Relaxed structures: SnGeO4

Films of SnGeO4 were cut with (001) or (100) faces. Each has the bulk's composition, and bare surfaces. The in-plane lattice was held at the bulk's, and all atoms relaxed.

SnGeO4 (P-421m), relaxed in PBE+D3(BJ) (CP2K):
{"group": "P-42_1m", "cell": {"a": 4.641, "c": 6.192}, "sites": [["Ge", "2c", 0, 0.5, 0.3816], ["O", "4e", 0.1857, 0.6857, 0.1411], ["O", "4e", 0.1995, 0.6995, 0.6092], ["Sn", "2c", 0, 0.5, 0.8684]]}

The (001) surface of SnGeO4 (P-421m), 12.2 Å film, relaxed in PBE+D3(BJ) (CP2K):
24
Lattice="4.6414 0 0 0 4.6414 0 0 0 23.6276" pbc="T T F"
O 3.747 1.426 6.297
O 0.894 3.215 6.297
Sn 2.321 0 6.583
Ge 0 2.321 7.825
O 1.365 0.956 8.079
O 3.276 3.686 8.079
O 3.702 1.381 9.357
O 0.94 3.26 9.357
Ge 2.321 0 9.528
Sn 0 2.321 10.936
O 1.458 0.863 10.975
O 3.184 3.778 10.975
Sn 2.321 0 12.692
O 3.778 1.458 12.653
O 0.863 3.184 12.653
Ge 0 2.321 14.099
O 1.381 0.94 14.271
O 3.26 3.702 14.271
O 3.686 1.365 15.549
O 0.956 3.276 15.549
Ge 2.321 0 15.802
Sn 0 2.321 17.044
O 1.426 0.894 17.33
O 3.215 3.747 17.33

The (100) surface of SnGeO4 (P-421m), 9.2 Å film, relaxed in PBE+D3(BJ) (CP2K):
24
Lattice="4.6414 0 0 0 6.1922 0 0 0 21.7416" pbc="T T F"
O 2.95 2.507 6.309
O 3.145 5.312 6.419
Sn 2.436 0.818 7.324
Ge 2.494 3.888 7.416
O 1.363 5.331 8.129
O 1.28 2.403 8.205
O 3.692 3.778 8.845
O 3.748 0.879 8.902
Ge 0.075 2.35 9.696
Sn 0.066 5.385 9.713
O 0.939 0.872 10.555
O 1.019 3.769 10.587
O 3.34 2.423 11.155
O 3.259 5.32 11.187
Sn 2.387 0.807 12.029
Ge 2.395 3.842 12.046
O 1.427 5.314 12.84
O 1.371 2.414 12.897
O 3.601 3.789 13.536
O 3.684 0.861 13.613
Ge 0.173 2.304 14.325
Sn 0.115 5.374 14.418
O 0.824 0.88 15.323
O 0.63 3.685 15.433
